Relaxed structures: PdNiTe4

Shear strain was applied to PdNiTe4 between [010] and [100]. The strain is the decrease of the right angle between them, in hundredths of a radian. Indices refer to the conventional cell of the ordered crystal (P2/m). On the hexagonal axes of the simpler crystal in which Ni and Pd aren't told apart, [010] is of the type <11-20> and [100] is of the type <0001>. Only the atoms relaxed in the strained cells.

PdNiTe4 (P2/m), +0.75% shear strain between [010] and [100], relaxed in PBE+D3(BJ) (VASP):
{"group": "P-1", "cell": {"a": 3.929, "b": 5.074, "c": 6.867, "alpha": 89.66, "beta": 90.0, "gamma": 89.57}, "sites": [["Ni", "1f", 0.5, 0, 0.5], ["Pd", "1a", 0, 0, 0], ["Te", "2i", 0.0025, 0.7411, 0.3445], ["Te", "2i", 0.4974, 0.2695, 0.1799]]}

PdNiTe4 (P2/m), +1.5% shear strain between [010] and [100], relaxed in PBE+D3(BJ) (VASP):
{"group": "P-1", "cell": {"a": 3.929, "b": 5.074, "c": 6.867, "alpha": 89.66, "beta": 90.0, "gamma": 89.14}, "sites": [["Ni", "1f", 0.5, 0, 0.5], ["Pd", "1a", 0, 0, 0], ["Te", "2i", 0.0051, 0.7411, 0.3445], ["Te", "2i", 0.4949, 0.2695, 0.1799]]}

PdNiTe4 (P2/m), +2.25% shear strain between [010] and [100], relaxed in PBE+D3(BJ) (VASP):
{"group": "P-1", "cell": {"a": 3.929, "b": 5.074, "c": 6.867, "alpha": 89.66, "beta": 89.99, "gamma": 88.71}, "sites": [["Ni", "1f", 0.5, 0, 0.5], ["Pd", "1a", 0, 0, 0], ["Te", "2i", 0.0076, 0.7412, 0.3445], ["Te", "2i", 0.4923, 0.2693, 0.18]]}
